Relaxed structures: MgNaAgSnS4

A uniaxial stress strained MgNaAgSnS4 along [001]. Positive strain is tensile. Indices refer to the conventional cell of the ordered crystal (I-4). The atoms and the rest of the lattice relaxed, so that the only stress is the imposed one.

MgNaAgSnS4 (I-4), relaxed in r2SCAN:
{"group": "I-4", "cell": {"a": 5.977, "c": 11.157}, "sites": [["Ag", "2d", 0, 0.5, 0.75], ["Mg", "2b", 0, 0, 0.5], ["Na", "2a", 0, 0, 0], ["S", "8g", 0.2189, 0.2467, 0.3705], ["Sn", "2c", 0, 0.5, 0.25]]}

MgNaAgSnS4 (I-4), +0.8% uniaxial strain along [001], relaxed in r2SCAN:
{"group": "I-4", "cell": {"a": 5.957, "c": 11.246}, "sites": [["Ag", "2d", 0, 0.5, 0.75], ["Mg", "2b", 0, 0, 0.5], ["Na", "2a", 0, 0, 0], ["S", "8g", 0.219, 0.2466, 0.3704], ["Sn", "2c", 0, 0.5, 0.25]]}

MgNaAgSnS4 (I-4), +0.8% uniaxial strain along [001], relaxed in PBEsol:
{"group": "I-4", "cell": {"a": 5.869, "c": 11.362}, "sites": [["Ag", "2d", 0, 0.5, 0.75], ["Mg", "2b", 0, 0, 0.5], ["Na", "2a", 0, 0, 0], ["S", "8g", 0.2241, 0.2427, 0.3689], ["Sn", "2c", 0, 0.5, 0.25]]}

MgNaAgSnS4 (I-4), +1.6% uniaxial strain along [001], relaxed in r2SCAN:
{"group": "I-4", "cell": {"a": 5.937, "c": 11.335}, "sites": [["Ag", "2d", 0, 0.5, 0.75], ["Mg", "2b", 0, 0, 0.5], ["Na", "2a", 0, 0, 0], ["S", "8g", 0.2191, 0.2465, 0.3703], ["Sn", "2c", 0, 0.5, 0.25]]}

MgNaAgSnS4 (I-4), +1.6% uniaxial strain along [001], relaxed in PBEsol:
{"group": "I-4", "cell": {"a": 5.85, "c": 11.452}, "sites": [["Ag", "2d", 0, 0.5, 0.75], ["Mg", "2b", 0, 0, 0.5], ["Na", "2a", 0, 0, 0], ["S", "8g", 0.2241, 0.2426, 0.3688], ["Sn", "2c", 0, 0.5, 0.25]]}

MgNaAgSnS4 (I-4), +2.4% uniaxial strain along [001], relaxed in r2SCAN:
{"group": "I-4", "cell": {"a": 5.918, "c": 11.424}, "sites": [["Ag", "2d", 0, 0.5, 0.75], ["Mg", "2b", 0, 0, 0.5], ["Na", "2a", 0, 0, 0], ["S", "8g", 0.2191, 0.2464, 0.3701], ["Sn", "2c", 0, 0.5, 0.25]]}

MgNaAgSnS4 (I-4), +2.4% uniaxial strain along [001], relaxed in PBEsol:
{"group": "I-4", "cell": {"a": 5.831, "c": 11.542}, "sites": [["Ag", "2d", 0, 0.5, 0.75], ["Mg", "2b", 0, 0, 0.5], ["Na", "2a", 0, 0, 0], ["S", "8g", 0.2242, 0.2425, 0.3687], ["Sn", "2c", 0, 0.5, 0.25]]}

MgNaAgSnS4 (I-4), +2.4% uniaxial strain along [001], other dimensions held, relaxed in r2SCAN:
{"group": "I-4", "cell": {"a": 5.977, "c": 11.424}, "sites": [["Ag", "2d", 0, 0.5, 0.75], ["Mg", "2b", 0, 0, 0.5], ["Na", "2a", 0, 0, 0], ["S", "8g", 0.2174, 0.2467, 0.3698], ["Sn", "2c", 0, 0.5, 0.25]]}

MgNaAgSnS4 (I-4), +2.4% uniaxial strain along [001], other dimensions held, relaxed in PBEsol:
{"group": "I-4", "cell": {"a": 5.889, "c": 11.542}, "sites": [["Ag", "2d", 0, 0.5, 0.75], ["Mg", "2b", 0, 0, 0.5], ["Na", "2a", 0, 0, 0], ["S", "8g", 0.2226, 0.2425, 0.3682], ["Sn", "2c", 0, 0.5, 0.25]]}
